Computed properties of Fe3Pt6Mn2Ni (C2/m)

This crystal was modelled from FePt2Ni (Cmmm) by replacing 66.7% of the Ni by Mn in an ordered pattern.

PBEsol: plane-wave DFT, gave the structure
MACE-MPA-0: machine-learned potential, relaxed for itself

Computing times, on virtual CPUs of a shared AMD EPYC server
Method | k-points | One run
PBEsol | 6×6×6 | 1.7 min on 2 CPUs
HISS | 6×6×6 | 3 min on 16 CPUs
MACE-MPA-0 | n/a | under 1 s on 1 CPU
PBEsol+DMFT (w2dynamics) | 6×6×6 | not given
One run is the wall time to compute the 12-atom cell from scratch, at fixed geometry with those k-points, plus any analysis of its bands, orbitals and charges, which differs between methods. DMFT's k-points and times are for primitive cells, which can have fewer atoms, and one run covers its bands and all the iterations of its loop.

The formation energy's elemental references include antiferromagnetic fcc Mn. The density of states is a broadened average over interpolated bands, and can be 20% or more from the value at the Fermi level itself. Bulk Fe3Pt6Mn2Ni was computed with parallel spins. At its relaxed geometry under PBEsol, the lower of two antiparallel starts ends about 70 meV per magnetic atom lower, so the moment, gap and stability given are not the ground state's.

The crystal is monoclinic (C2/m). Its primitive cell in extended XYZ format, in Å:
12
Lattice="2.7217 -3.6776 2.7048 2.7217 3.6776 2.7048 -5.4516 0 2.7131" pbc="T T T"
Fe 0 0 0
Fe 0.07 0 2.733
Fe -0.078 0 5.39
Mn -2.708 0 2.779
Mn 2.7 0 5.343
Ni 2.722 0 2.705
Pt 1.361 1.839 1.352
Pt 1.359 1.869 4.057
Pt -1.368 -1.869 4.066
Pt 1.361 -1.839 1.352
Pt 1.359 -1.869 4.057
Pt -1.368 1.869 4.066

At 0 K, PBEsol finds no imaginary vibration at the zone centre. Its PBEsol energy of mixing from FePt2Ni and FePt2Mn in the Cmmm structure is −26 meV/atom.

Formation energy (eV/atom): PBEsol gives −0.206, MACE-MPA-0 gives −0.272
Spin moment per atom (μB): PBEsol gives 1.54
Volume per atom (Å³): PBEsol gives 13.56, MACE-MPA-0 gives 14.24
Bulk modulus (GPa): PBEsol gives 213, MACE-MPA-0 gives 191
Density of states within 0.4 eV of E_F (states/eV per atom): PBEsol gives 0.93

It has no band gap in PBEsol, and the states at the Fermi level are mainly Fe d and Pt d. Dynamical mean-field theory (PBEsol+DMFT in w2dynamics; U = 6.6 eV and J = 0.82 eV on Fe d; U = 6 eV and J = 0.76 eV on Mn d; U = 8.5 eV and J = 0.93 eV on Ni d) describes the paramagnet at 600 K. Such results depend on U and J. The paramagnet is a bad metal, in which d electrons of Fe and Mn scatter too strongly to form quasiparticles, so it has no mass enhancement. It has unscreened d moments of up to 3.8 μB.